Computed properties of TaHfInC (P-6m2)

This crystal was built from TaNbInC (P-6m2) by replacing Nb by Hf.

Method
Structure relaxed by r2SCAN in our DFT code. Relaxed separately: the hybrid HSE06 (our DFT code).

Computing times, on virtual CPUs of a shared AMD EPYC server
Method | k-points | One run
r2SCAN (our DFT code) | 14×14×3 | 1.7 min on 1 CPU
MS0 (VASP) | 14×14×3 | not given
r2SCAN+SOC (our DFT code) | 14×14×3 | 95 s on 2 CPUs
HSE03 (our DFT code) | 11×11×3 | 48 s on 8 CPUs
HSE06 (our DFT code) | 11×11×3 | 46 s on 8 CPUs
One run is the wall time to compute the 8-atom cell from scratch, at fixed geometry with those k-points, plus any analysis of its bands, orbitals and charges, which differs between methods.

The formation energy's elemental references include diamond-cubic C. The resistivity is only the part that phonons cause in a perfect, ordered crystal, by the Boltzmann equation with harmonic phonons and no thermal expansion. In tests, half of 74 compounds measured 1.1 to 2 times r2SCAN's value, or 1.2 to 2.1 times PBEsol's, in part from their defects. A quarter measured more, carbides often several times as much, and a few about a third less than was computed. Spin-orbit coupling is left out, and can matter with Hf or Ta: in tests with Ta, W, Re, Ir and Pt, leaving it out put the resistivity 4 to 36% low. The mean over directions is the inverse of the mean conductivity, and is near a polycrystal's value. HSE06 tends to make a metal's bands too wide and its moments too large, so a GGA is often nearer to measurement.

Properties
Method | Formation energy (eV/atom) | Volume per atom (Å³) | Resistivity from phonons at 300 K (mean over directions), in μΩ cm | Bulk modulus (GPa)
r2SCAN | −0.674 | 16.36 | 28.6 | n/a
HSE06 | −0.678 | 16.35 | n/a | 168

It has no band gap in r2SCAN, and the states at the Fermi level are mainly Hf d and Ta d. It has none in HSE03 or HSE06 either. The machine-learned potential PET-MAD-S 1.6 disagrees on the bulk modulus, giving 125 GPa.

Stability
At 0 K, r2SCAN finds no imaginary vibration in a supercell of 400 atoms.

Structure
{"space_group": "P-6m2 (No. 187)", "abc_angstrom": [3.202, 3.202, 14.745], "angles": [90, 90, 120], "sites": [["C", "2h", 0.3333, 0.6667, 0.2562], ["Hf", "2g", 0, 0, 0.1697], ["In", "1e", 0.6667, 0.3333, 0], ["In", "1b", 0, 0, 0.5], ["Ta", "2i", 0.6667, 0.3333, 0.3379]]}